Monoclinic CdHg4Se2STe2 from first principles

This crystal was modelled from CdHg4Se3Te2 (Cm; itself made from HgSe by substitution) by replacing 33.3% of the Se by S in an ordered pattern.

The DFT code relaxed the cell in r2SCAN, with the DFT code's soft PAW datasets, plane waves to 500 eV, Gaussian smearing of 0.02 eV. A copy was also relaxed with PBEsol and the machine-learned potential SevenNet-l3i5.

Computing times, on virtual CPUs of a shared AMD EPYC server
Method | k-points | One run
r2SCAN | 6×6×6 | 4.1 min on 2 CPUs
PBEsol | 6×6×6 | 3.5 min on 1 CPU
r2SCAN+D3(BJ)-ATM+SOC | 6×6×6 | 3.2 min on 6 CPUs
HSE06 | 4×4×4 | 2.2 min on 4 CPUs
B3LYP | 4×4×4 | 2.1 min on 4 CPUs
SevenNet-l3i5 | n/a | under 1 s on 1 CPU
One run is the wall time to compute the 10-atom cell from scratch, at fixed geometry with those k-points, plus any analysis of its bands, orbitals and charges, which differs between methods. Semilocal runs correct the energies, forces and stresses of HSE06 and B3LYP for a coarse k-mesh, and a single run's time leaves them out.

The formation energy's elemental references include the S8 molecule.

data_CdHg4Se2STe2
_symmetry_space_group_name_H-M 'Cm'
_symmetry_Int_Tables_number 8
_cell_length_a 14.76
_cell_length_b 4.461
_cell_length_c 10.861
_cell_angle_alpha 90
_cell_angle_beta 120.07
_cell_angle_gamma 90
loop_
_atom_site_label
_atom_site_fract_x
_atom_site_fract_y
_atom_site_fract_z
S1 0.1951 0 0.5482
Se1 0.4085 0 0.3667
Se2 0.9905 0 0.735
Cd1 0.0048 0 0.9873
Te1 0.6082 0 0.158
Te2 0.7992 0 0.9442
Hg1 0.605 0 0.4152
Hg2 0.187 0 0.7813
Hg3 0.8181 0 0.216
Hg4 0.3836 0 0.5981

Formation energy (eV/atom): r2SCAN gives −0.293, PBEsol gives −0.222, SevenNet-l3i5 gives −0.232
Volume per atom (Å³): r2SCAN gives 30.95, PBEsol gives 30.12, SevenNet-l3i5 gives 32.19
Bulk modulus (GPa): PBEsol gives 48, SevenNet-l3i5 gives 39
Shear modulus (GPa): PBEsol gives 14, SevenNet-l3i5 gives 12
Debye temperature from elasticity (K): PBEsol gives 149, SevenNet-l3i5 gives 140

It has no band gap in r2SCAN.

At 0 K, r2SCAN finds no imaginary vibration at the zone centre.